Relaxed structures: SbAs3Te6

In SbAs3Te6, every Sb atom was replaced by P or Bi. Each began in the structure of SbAs3Te6, and the atoms and the lattice relaxed within its symmetry.

SbAs3Te6 (P21/m), relaxed in PBEsol (GPAW):
{"group": "P2_1/m", "cell": {"a": 11.99, "b": 4.06, "c": 12.813, "beta": 108.54}, "sites": [["As", "2e", 0.0726, 0.25, 0.8327], ["As", "2e", 0.3581, 0.75, 0.9437], ["As", "2e", 0.4151, 0.25, 0.3622], ["Sb", "2e", 0.1736, 0.75, 0.4765], ["Te", "2e", 0.0017, 0.25, 0.3666], ["Te", "2e", 0.1329, 0.75, 0.982], ["Te", "2e", 0.2471, 0.75, 0.2821], ["Te", "2e", 0.2669, 0.25, 0.777], ["Te", "2e", 0.3924, 0.25, 0.5631], ["Te", "2e", 0.4313, 0.25, 0.1078]]}

PAs3Te6 (P21/m), relaxed in PBEsol (GPAW):
{"group": "P2_1/m", "cell": {"a": 12.361, "b": 3.975, "c": 12.461, "beta": 114.24}, "sites": [["As", "2e", 0.0642, 0.25, 0.805], ["As", "2e", 0.353, 0.75, 0.9324], ["As", "2e", 0.4116, 0.25, 0.3566], ["P", "2e", 0.2026, 0.75, 0.4682], ["Te", "2e", 0.0453, 0.25, 0.4089], ["Te", "2e", 0.1366, 0.75, 0.9689], ["Te", "2e", 0.2262, 0.75, 0.2768], ["Te", "2e", 0.2512, 0.25, 0.752], ["Te", "2e", 0.4015, 0.25, 0.5683], ["Te", "2e", 0.4409, 0.25, 0.1117]]}

BiAs3Te6 (P21/m), relaxed in PBEsol (GPAW):
{"group": "P2_1/m", "cell": {"a": 10.35, "b": 4.108, "c": 14.471, "beta": 95.62}, "sites": [["As", "2e", 0.0942, 0.25, 0.8077], ["As", "2e", 0.3699, 0.75, 0.9326], ["As", "2e", 0.4586, 0.25, 0.3703], ["Bi", "2e", 0.1467, 0.75, 0.4406], ["Te", "2e", 0.0488, 0.75, 0.6386], ["Te", "2e", 0.0854, 0.75, 0.932], ["Te", "2e", 0.3174, 0.75, 0.2774], ["Te", "2e", 0.3439, 0.25, 0.7871], ["Te", "2e", 0.3546, 0.25, 0.5334], ["Te", "2e", 0.3652, 0.25, 0.0667]]}
